Trigonal TiNiAl2 from first principles

The starting structure is that of Ti (P6_3/mmc), with 1/2 of the Ti replaced by Al and 1/4 of the Ti replaced by Ni in one ordered arrangement.

Method
PBE: plane-wave DFT (VASP), gave the structure
SevenNet-l3i5: machine-learned potential, relaxed for itself

Computing times, on virtual CPUs of a shared server
Method | k-points | One run
PBE (VASP) | 14×14×4 | 36 s on 1 CPU
r2SCAN (VASP) | 14×14×4 | 2.9 min on 1 CPU
SevenNet-l3i5 | n/a | under 1 s on 1 CPU
One run is the wall time to compute the 4-atom cell from scratch, at fixed geometry with those k-points, plus any analysis of its bands, orbitals and charges, which differs between methods.

The properties listed below are for a state with no moment on Ni. The plasma energy is the unscreened one, from the bands' slopes on the Fermi surface, which was sampled on a fine grid of its own, and not on the k-mesh. It is not the plasmon's energy, which is shifted by transitions between bands. Among metals that have been measured, Drude fits to optical data mostly come within 10% of such values for simple and noble metals. They are up to about 40% lower for transition metals and their compounds, and lower still for strongly correlated ones. The mean over directions is a root mean square. The product ρλ of resistivity and mean free path follows from the Fermi surface alone, which was sampled on a fine grid of its own, and not on the k-mesh. It assumes one mean free path λ for all electrons, and gives neither ρ nor λ by itself. The smaller it is, the less resistivity a thin film's or wire's surfaces add. As a guide to real films it is rough: among metals that have been measured, fits to resistivity against thickness match it for some, and are larger for most, at times tenfold. The mean over directions is a harmonic one.

Structure
data_TiNiAl2
_symmetry_space_group_name_H-M 'P3m1'
_symmetry_Int_Tables_number 156
_cell_length_a 2.822
_cell_length_b 2.822
_cell_length_c 8.548
_cell_angle_alpha 90
_cell_angle_beta 90
_cell_angle_gamma 120
loop_
_atom_site_label
_atom_site_fract_x
_atom_site_fract_y
_atom_site_fract_z
Al1 0.6667 0.3333 0.3765
Al2 0.3333 0.6667 0.6483
Ti1 0.3333 0.6667 0.1091
Ni1 0.6667 0.3333 0.8661

Properties
Property | Method and value
Formation energy (eV/atom) | PBE gives −0.212, SevenNet-l3i5 gives −0.246
Volume per atom (Å³) | PBE gives 14.74, SevenNet-l3i5 gives 14.89
Drude plasma energy (mean over directions), in eV | PBE gives 1.55
Resistivity times mean free path, ρλ (mean over directions), in 10⁻¹⁶ Ω m² | PBE gives 38.7

It has no band gap in PBE, and the states at the Fermi level are mainly Ti d and Ni d.

Stability
At 0 K, PBE finds no imaginary vibration at the zone centre.